HfZrNb3MoN6 (Amm2)

HfZrNb3MoN6 was built from Hf2Nb3MoN6 (Amm2; itself made from NbN by substitution) by replacing 50% of the Hf by Zr in an ordered pattern.

The geometry is from r2SCAN (our DFT code, 500 eV cutoff) under symmetry constraints. Single-point runs followed with the hybrid HSE06 (our DFT code). Values from PBEsol (our DFT code) and the machine-learned potential PET-OMAD-S follow a separate relaxation.

Computing times, on virtual CPUs of a shared AMD EPYC server
Method | k-points | One run
r2SCAN (our DFT code) | 10×6×10 | 2.7 min on 1 CPU
r2SCAN (VASP) | 10×6×10 | not given
PBEsol (our DFT code) | 10×6×10 | 2 min on 1 CPU
TM (VASP) | 10×6×10 | not given
r2SCAN+SOC (our DFT code) | 10×6×10 | 3.7 min on 2 CPUs
HSE06 (our DFT code) | 10×6×10 | 1.9 min on 12 CPUs
HSE03 (our DFT code) | 10×6×10 | 95 s on 12 CPUs
PET-OMAD-S | n/a | under 1 s on 1 CPU
One run is the wall time to compute the 12-atom cell from scratch, at fixed geometry with those k-points, plus any analysis of its bands, orbitals and charges, which differs between methods.

HSE06 tends to make a metal's bands too wide and its moments too large, so a GGA is often nearer to measurement. The density of states is a broadened average over interpolated bands, and can be 20% or more from the value at the Fermi level itself.

data_HfZrNb3MoN6
_symmetry_space_group_name_H-M 'Amm2'
_symmetry_Int_Tables_number 38
_cell_length_a 5.581
_cell_length_b 3.009
_cell_length_c 15.592
_cell_angle_alpha 90
_cell_angle_beta 90
_cell_angle_gamma 90
loop_
_atom_site_label
_atom_site_fract_x
_atom_site_fract_y
_atom_site_fract_z
N1 0.2609 0 0.9993
N2 0.2622 0 0.6658
N3 0.2573 0 0.3345
Nb1 0.5 0 0.2207
Nb2 0 0 0.4449
Nb3 0.5 0 0.8906
Mo1 0.5 0 0.555
Zr1 0 0 0.109
Hf1 0 0 0.7807

At 0 K, PBEsol finds no imaginary vibration at the zone centre.

Property | r2SCAN | HSE06 | PBEsol | PET-OMAD-S
Formation energy (eV/atom) | −1.301 | n/a | −1.315 | −1.364
Volume per atom (Å³) | 10.91 | n/a | 10.68 | 10.68
Bulk modulus (GPa) | n/a | n/a | n/a | 278
Density of states within 0.4 eV of E_F (states/eV per atom) | 0.33 | 0.26 | 0.36 | n/a

It has no band gap in r2SCAN. It has none in HSE06 or HSE03 either.